Relaxed structures: Ti4GaSn

Biaxial strain was applied to Ti4GaSn in the (0001) plane. Positive strain is tensile. The atoms and the rest of the lattice relaxed, so that the only stress is the imposed one.

Ti4GaSn (P-6m2), relaxed in r2SCAN (VASP):
{"group": "P-6m2", "cell": {"a": 4.625, "c": 5.554}, "sites": [["Ga", "1b", 0, 0, 0.5], ["Sn", "1c", "1/3", "2/3", 0], ["Ti", "1a", 0, 0, 0], ["Ti", "1d", "1/3", "2/3", 0.5], ["Ti", "2i", "2/3", "1/3", 0.2539]]}

Ti4GaSn (P-6m2), relaxed in PBEsol (GPAW):
{"group": "P-6m2", "cell": {"a": 4.594, "c": 5.479}, "sites": [["Ga", "1b", 0, 0, 0.5], ["Sn", "1c", "1/3", "2/3", 0], ["Ti", "1a", 0, 0, 0], ["Ti", "1d", "1/3", "2/3", 0.5], ["Ti", "2i", "2/3", "1/3", 0.2531]]}

Ti4GaSn (P-6m2), relaxed in MS-PBEl (VASP):
{"group": "P-6m2", "cell": {"a": 4.628, "c": 5.547}, "sites": [["Ga", "1b", 0, 0, 0.5], ["Sn", "1c", "1/3", "2/3", 0], ["Ti", "1a", 0, 0, 0], ["Ti", "1d", "1/3", "2/3", 0.5], ["Ti", "2i", "2/3", "1/3", 0.2535]]}

Ti4GaSn (P-6m2), -0.5% biaxial strain in the (0001) plane, relaxed in r2SCAN (VASP):
{"group": "P-6m2", "cell": {"a": 4.603, "c": 5.566}, "sites": [["Ga", "1b", 0, 0, 0.5], ["Sn", "1c", "1/3", "2/3", 0], ["Ti", "1a", 0, 0, 0], ["Ti", "1d", "1/3", "2/3", 0.5], ["Ti", "2i", "2/3", "1/3", 0.254]]}

Ti4GaSn (P-6m2), -0.5% biaxial strain in the (0001) plane, relaxed in PBEsol (GPAW):
{"group": "P-6m2", "cell": {"a": 4.571, "c": 5.494}, "sites": [["Ga", "1b", 0, 0, 0.5], ["Sn", "1c", "1/3", "2/3", 0], ["Ti", "1a", 0, 0, 0], ["Ti", "1d", "1/3", "2/3", 0.5], ["Ti", "2i", "2/3", "1/3", 0.2533]]}

Ti4GaSn (P-6m2), -0.5% biaxial strain in the (0001) plane, relaxed in MS-PBEl (VASP):
{"group": "P-6m2", "cell": {"a": 4.605, "c": 5.559}, "sites": [["Ga", "1b", 0, 0, 0.5], ["Sn", "1c", "1/3", "2/3", 0], ["Ti", "1a", 0, 0, 0], ["Ti", "1d", "1/3", "2/3", 0.5], ["Ti", "2i", "2/3", "1/3", 0.254]]}

Ti4GaSn (P-6m2), +0.5% biaxial strain in the (0001) plane, relaxed in r2SCAN (VASP):
{"group": "P-6m2", "cell": {"a": 4.649, "c": 5.542}, "sites": [["Ga", "1b", 0, 0, 0.5], ["Sn", "1c", "1/3", "2/3", 0], ["Ti", "1a", 0, 0, 0], ["Ti", "1d", "1/3", "2/3", 0.5], ["Ti", "2i", "2/3", "1/3", 0.2537]]}

Ti4GaSn (P-6m2), +0.5% biaxial strain in the (0001) plane, relaxed in PBEsol (GPAW):
{"group": "P-6m2", "cell": {"a": 4.617, "c": 5.465}, "sites": [["Ga", "1b", 0, 0, 0.5], ["Sn", "1c", "1/3", "2/3", 0], ["Ti", "1a", 0, 0, 0], ["Ti", "1d", "1/3", "2/3", 0.5], ["Ti", "2i", "2/3", "1/3", 0.253]]}

Ti4GaSn (P-6m2), +0.5% biaxial strain in the (0001) plane, relaxed in MS-PBEl (VASP):
{"group": "P-6m2", "cell": {"a": 4.651, "c": 5.535}, "sites": [["Ga", "1b", 0, 0, 0.5], ["Sn", "1c", "1/3", "2/3", 0], ["Ti", "1a", 0, 0, 0], ["Ti", "1d", "1/3", "2/3", 0.5], ["Ti", "2i", "2/3", "1/3", 0.253]]}

Ti4GaSn (P-6m2), +1% biaxial strain in the (0001) plane, relaxed in r2SCAN (VASP):
{"group": "P-6m2", "cell": {"a": 4.672, "c": 5.529}, "sites": [["Ga", "1b", 0, 0, 0.5], ["Sn", "1c", "1/3", "2/3", 0], ["Ti", "1a", 0, 0, 0], ["Ti", "1d", "1/3", "2/3", 0.5], ["Ti", "2i", "2/3", "1/3", 0.2535]]}

Ti4GaSn (P-6m2), +1% biaxial strain in the (0001) plane, relaxed in PBEsol (GPAW):
{"group": "P-6m2", "cell": {"a": 4.64, "c": 5.452}, "sites": [["Ga", "1b", 0, 0, 0.5], ["Sn", "1c", "1/3", "2/3", 0], ["Ti", "1a", 0, 0, 0], ["Ti", "1d", "1/3", "2/3", 0.5], ["Ti", "2i", "2/3", "1/3", 0.2528]]}

Ti4GaSn (P-6m2), +1% biaxial strain in the (0001) plane, relaxed in MS-PBEl (VASP):
{"group": "P-6m2", "cell": {"a": 4.675, "c": 5.524}, "sites": [["Ga", "1b", 0, 0, 0.5], ["Sn", "1c", "1/3", "2/3", 0], ["Ti", "1a", 0, 0, 0], ["Ti", "1d", "1/3", "2/3", 0.5], ["Ti", "2i", "2/3", "1/3", 0.2526]]}

Ti4GaSn (P-6m2), +1% biaxial strain in the (0001) plane, other dimensions held, relaxed in r2SCAN (VASP):
{"group": "P-6m2", "cell": {"a": 4.672, "c": 5.555}, "sites": [["Ga", "1b", 0, 0, 0.5], ["Sn", "1c", "1/3", "2/3", 0], ["Ti", "1a", 0, 0, 0], ["Ti", "1d", "1/3", "2/3", 0.5], ["Ti", "2i", "2/3", "1/3", 0.2536]]}

Ti4GaSn (P-6m2), +1% biaxial strain in the (0001) plane, other dimensions held, relaxed in PBEsol (GPAW):
{"group": "P-6m2", "cell": {"a": 4.64, "c": 5.48}, "sites": [["Ga", "1b", 0, 0, 0.5], ["Sn", "1c", "1/3", "2/3", 0], ["Ti", "1a", 0, 0, 0], ["Ti", "1d", "1/3", "2/3", 0.5], ["Ti", "2i", "2/3", "1/3", 0.2528]]}

Ti4GaSn (P-6m2), +1% biaxial strain in the (0001) plane, other dimensions held, relaxed in MS-PBEl (VASP):
{"group": "P-6m2", "cell": {"a": 4.675, "c": 5.547}, "sites": [["Ga", "1b", 0, 0, 0.5], ["Sn", "1c", "1/3", "2/3", 0], ["Ti", "1a", 0, 0, 0], ["Ti", "1d", "1/3", "2/3", 0.5], ["Ti", "2i", "2/3", "1/3", 0.2527]]}
